Relaxed structures: NiSi

A uniaxial stress strained NiSi along [010]. Positive strain is tensile. The atoms and the rest of the lattice relaxed, so that the only stress is the imposed one.

NiSi (Pmmn), relaxed in RPBE (GPAW):
{"group": "Pmmn", "origin": 2, "cell": {"a": 3.047, "b": 3.308, "c": 4.747}, "sites": [["Ni", "2a", 0.25, 0.25, 0.3421], ["Si", "2a", 0.25, 0.25, 0.8433]]}

NiSi (Pmmn), -1.2% uniaxial strain along [010], relaxed in r2SCAN (VASP):
{"group": "Pmmn", "origin": 2, "cell": {"a": 2.996, "b": 3.232, "c": 4.671}, "sites": [["Ni", "2a", 0.25, 0.25, 0.3434], ["Si", "2a", 0.25, 0.25, 0.8437]]}

NiSi (Pmmn), -1.2% uniaxial strain along [010], relaxed in LDA (SIESTA):
{"group": "Pmmn", "origin": 2, "cell": {"a": 2.954, "b": 3.206, "c": 4.654}, "sites": [["Ni", "2a", 0.25, 0.25, 0.3437], ["Si", "2a", 0.25, 0.25, 0.8427]]}

NiSi (Pmmn), +1.2% uniaxial strain along [010], relaxed in r2SCAN (VASP):
{"group": "Pmmn", "origin": 2, "cell": {"a": 2.93, "b": 3.31, "c": 4.668}, "sites": [["Ni", "2a", 0.25, 0.25, 0.343], ["Si", "2a", 0.25, 0.25, 0.8428]]}

NiSi (Pmmn), +2.4% uniaxial strain along [010], relaxed in RPBE (GPAW):
{"group": "Pmmn", "origin": 2, "cell": {"a": 2.986, "b": 3.387, "c": 4.743}, "sites": [["Ni", "2a", 0.25, 0.25, 0.3417], ["Si", "2a", 0.25, 0.25, 0.8424]]}

NiSi (Pmmn), +2.4% uniaxial strain along [010], other dimensions held, relaxed in r2SCAN (VASP):
{"group": "Pmmn", "origin": 2, "cell": {"a": 2.964, "b": 3.35, "c": 4.668}, "sites": [["Ni", "2a", 0.25, 0.25, 0.3425], ["Si", "2a", 0.25, 0.25, 0.8422]]}

NiSi (Pmmn), +2.4% uniaxial strain along [010], other dimensions held, relaxed in LDA (SIESTA):
{"group": "Pmmn", "origin": 2, "cell": {"a": 2.924, "b": 3.323, "c": 4.651}, "sites": [["Ni", "2a", 0.25, 0.25, 0.3429], ["Si", "2a", 0.25, 0.25, 0.8411]]}
